Relaxed structures: Hf6C5

In Hf6C5, one Hf atom in 18 (site 2 of 3) was replaced by Ti, Zr or Nb. All runs used one cell of 33 atoms, in which the atoms and the lattice relaxed.

Hf6C5 (R-3m), relaxed in PBEsol:
{"group": "R-3m", "cell": {"a": 3.585, "c": 41.974}, "sites": [["C", "3a", 0, 0, 0], ["C", "6c", 0, 0, 0.1366], ["C", "6c", 0, 0, 0.2705], ["Hf", "6c", 0, 0, 0.0835], ["Hf", "6c", 0, 0, 0.1925], ["Hf", "6c", 0, 0, 0.3611]]}

Ti substituting for Hf (site 2 of 3) in Hf6C5 (R-3m), 1 in 18, relaxed in PBEsol:
33
Lattice="-0.0007 6.2273 -0.0001 -5.3941 3.1143 -0.0002 -1.7976 1.0379 13.7573" pbc="T T T"
Hf -1.798 1.038 1.011
Hf -3.596 4.152 1.011
Hf -5.395 7.266 1
C -5.394 5.191 1.204
C -1.798 5.189 1.211
C -3.597 8.303 1.204
Hf -5.394 5.191 3.424
Hf -1.797 5.189 3.428
Hf -3.598 8.303 3.424
C -1.798 1.042 4.292
C -3.599 4.15 4.292
C -5.392 7.264 4.292
Hf -5.385 3.12 5.754
Hf -1.798 3.103 5.754
Hf -3.605 6.233 5.754
C -1.798 5.189 6.896
C -3.596 2.076 6.959
C -5.394 5.19 6.958
Hf -3.543 4.182 8.078
Hf -1.798 7.204 8.078
Hf -5.448 7.297 8.078
C -1.798 3.198 9.593
C -3.523 6.185 9.594
C -5.467 9.299 9.593
Hf -3.596 2.076 10.296
Hf -5.394 5.19 10.296
Ti -1.798 5.189 10.336
C -3.596 2.076 12.5
C -5.394 5.19 12.5
C -1.798 5.189 12.456
Hf -1.798 3.123 12.575
Hf -3.588 6.223 12.574
Hf -5.402 9.337 12.574

Ti substituting for Hf (site 2 of 3) in Hf6C5 (R-3m), 1 in 18, relaxed in r2SCAN:
33
Lattice="-0.0007 6.2508 -0.0001 -5.4143 3.126 -0.0002 -1.8043 1.0417 13.9332" pbc="T T T"
Hf -1.805 1.042 1.006
Hf -3.61 4.168 1.006
Hf -5.415 7.293 0.998
C -3.61 2.084 1.249
C -5.415 5.21 1.248
C -1.805 5.209 1.254
Hf -5.414 5.21 3.468
Hf -1.805 5.209 3.469
Hf -3.611 8.334 3.468
C -1.805 1.045 4.326
C -3.612 4.166 4.326
C -5.413 7.292 4.324
Hf -5.407 3.13 5.832
Hf -1.805 3.117 5.832
Hf -3.617 6.255 5.833
C -3.61 2.084 7.046
C -5.414 5.21 7.046
C -1.805 5.209 6.983
Hf -3.553 4.2 8.176
Hf -1.805 7.227 8.176
Hf -5.472 7.326 8.176
C -1.805 3.21 9.734
C -3.536 6.208 9.734
C -5.488 9.334 9.734
Hf -3.609 2.084 10.432
Hf -5.414 5.21 10.432
Ti -1.805 5.209 10.473
C -3.609 2.084 12.639
C -5.414 5.209 12.639
C -1.805 5.209 12.602
Hf -1.804 3.135 12.744
Hf -3.601 6.246 12.743
Hf -5.423 9.372 12.744

Zr substituting for Hf (site 2 of 3) in Hf6C5 (R-3m), 1 in 18, relaxed in PBEsol:
33
Lattice="-0.0003 6.2062 -0.0001 -5.3752 3.1034 -0.0002 -1.7914 1.0343 14.0411" pbc="T T T"
Hf -1.792 1.034 1.096
Hf -3.584 4.138 1.096
Hf -5.376 7.241 1.1
C -3.583 2.069 1.276
C -5.375 5.172 1.275
C -1.792 5.172 1.275
Hf -3.583 2.069 3.506
Hf -5.375 5.171 3.506
Hf -1.792 5.172 3.506
C -3.583 4.138 4.374
C -5.376 7.241 4.374
C -1.792 7.24 4.374
Hf -5.374 3.104 5.847
Hf -1.791 3.102 5.847
Hf -3.585 6.207 5.847
C -3.583 2.069 7.005
C -5.375 5.172 7.005
C -1.792 5.172 7.017
Hf -1.792 1.039 8.188
Hf -3.587 4.136 8.187
Hf -5.372 7.239 8.188
C -5.355 3.115 9.635
C -1.792 3.08 9.635
C -3.604 6.218 9.635
Hf -3.583 2.069 10.536
Hf -5.375 5.172 10.536
Zr -1.792 5.172 10.545
C -3.583 2.069 12.775
C -5.375 5.172 12.775
C -1.792 5.172 12.815
Hf -5.374 3.104 12.966
Hf -1.791 3.102 12.966
Hf -3.584 6.207 12.966

Nb substituting for Hf (site 2 of 3) in Hf6C5 (R-3m), 1 in 18, relaxed in PBEsol:
33
Lattice="-0.0002 6.228 -0.0001 -5.3939 3.1142 -0.0003 -1.7975 1.0378 13.8037" pbc="T T T"
Hf -1.798 1.038 1.028
Hf -3.596 4.152 1.028
Hf -5.395 7.266 1.004
C -5.394 5.192 1.229
C -1.797 5.189 1.234
C -3.598 8.303 1.229
Hf -5.394 5.194 3.44
Hf -1.795 5.188 3.443
Hf -3.6 8.302 3.44
C -1.798 1.04 4.288
C -3.598 4.151 4.288
C -5.392 7.265 4.296
Hf -5.388 3.117 5.78
Hf -1.798 3.107 5.78
Hf -3.601 6.231 5.78
C -3.596 2.076 6.933
C -5.394 5.19 6.933
C -1.798 5.19 6.918
Hf -3.578 4.162 8.1
Hf -1.798 7.246 8.1
Hf -5.412 7.276 8.1
C -1.798 3.161 9.568
C -3.555 6.204 9.569
C -5.435 9.318 9.568
Hf -3.596 2.076 10.355
Hf -5.394 5.19 10.355
Nb -1.798 5.19 10.367
C -1.797 5.19 12.548
C -3.595 2.076 12.569
Hf -1.798 3.118 12.639
C -5.393 5.19 12.569
Hf -3.592 6.226 12.638
Hf -5.397 9.34 12.638

Nb substituting for Hf (site 2 of 3) in Hf6C5 (R-3m), 1 in 18, relaxed in r2SCAN:
33
Lattice="-0.0002 6.2557 -0.0001 -5.418 3.1281 -0.0003 -1.8055 1.0424 13.9604" pbc="T T T"
Hf -1.806 1.042 1.014
Hf -3.612 4.171 1.014
Hf -5.419 7.299 0.992
C -5.418 5.215 1.27
C -1.805 5.212 1.275
C -3.613 8.341 1.27
Hf -5.418 5.216 3.479
Hf -1.804 5.212 3.482
Hf -3.615 8.339 3.479
C -1.806 1.044 4.313
C -3.613 4.17 4.312
C -5.417 7.298 4.32
Hf -5.411 3.131 5.856
Hf -1.805 3.121 5.856
Hf -3.619 6.26 5.856
C -3.612 2.085 7.009
C -5.418 5.214 7.009
C -1.806 5.213 7
Hf -3.592 4.182 8.196
Hf -5.438 7.31 8.196
Hf -1.806 7.276 8.196
C -1.805 3.168 9.697
C -3.577 6.236 9.699
C -5.453 9.363 9.697
Hf -3.611 2.086 10.476
Hf -5.418 5.213 10.476
Nb -1.806 5.213 10.492
C -3.612 2.085 12.702
C -5.418 5.213 12.701
C -1.805 5.213 12.7
Hf -1.806 3.133 12.769
Hf -3.606 6.252 12.768
Hf -5.423 9.381 12.769
